Ti3TaNb2GeSi2 (Imm2)

This crystal was modelled from Ti3Nb3GeSi2 (P-62m) by replacing 33.3% of the Nb by Ta in an ordered pattern, then rearranging the Ta and Nb atoms into a pattern of space group Imm2.

Our DFT code relaxed the cell in r2SCAN, with our DFT code's soft PAW datasets, plane waves to 500 eV, Gaussian smearing of 0.1 eV. That geometry also served for the hybrid HSE06 (our DFT code). A copy was also relaxed with the machine-learned potential PET-OMAD-S.

Computing times, on virtual CPUs of a shared AMD EPYC server
Method | k-points | One run
r2SCAN (our DFT code) | 5×5×5 | 2.5 min on 1 CPU
r2SCAN (GPAW) | 5×5×5 | not given
v2-sregTM (VASP) | 5×5×5 | not given
HSE06 (our DFT code) | 5×5×5 | 3 min on 8 CPUs
PET-OMAD-S | n/a | under 1 s on 1 CPU
One run is the wall time to compute the 18-atom cell from scratch, at fixed geometry with those k-points, plus any analysis of its bands, orbitals and charges, which differs between methods.

HSE06 tends to make a metal's bands too wide and its moments too large, so a GGA is often nearer to measurement. The density of states is a broadened average over interpolated bands, and can be 20% or more from the value at the Fermi level itself. The k-mesh alone can make changes of about 3% in the density of states, so its trend here is hardly resolved.

Property | r2SCAN | HSE06 | PET-OMAD-S
Formation energy (eV/atom) | −0.666 | n/a | −0.679
Volume per atom (Å³) | 15.99 | n/a | 15.72
Bulk modulus (GPa) | n/a | n/a | 164
Density of states within 0.4 eV of E_F (states/eV per atom) | 0.74 | 0.56 | n/a

It has no band gap in r2SCAN, and the states at the Fermi level are mainly Ti d. It has none in HSE06 either.

At 0 K, PET-OMAD-S finds no imaginary vibration in a supercell of 36 atoms.

data_Ti3TaNb2GeSi2
_symmetry_space_group_name_H-M 'Imm2'
_symmetry_Int_Tables_number 44
_cell_length_a 7.104
_cell_length_b 11.857
_cell_length_c 6.834
_cell_angle_alpha 90
_cell_angle_beta 90
_cell_angle_gamma 90
loop_
_atom_site_label
_atom_site_fract_x
_atom_site_fract_y
_atom_site_fract_z
Si1 0.2502 0.3329 0.2499
Ti1 0.2508 0 0.5086
Ti2 0.2501 0.1288 0.1214
Ge1 0.5 0 0.2502
Ge2 0 0 0.2511
Nb1 0 0.5 0.3321
Nb2 0 0 0.8317
Ta1 0 0.2918 0.9582
Nb3 0 0.2091 0.4588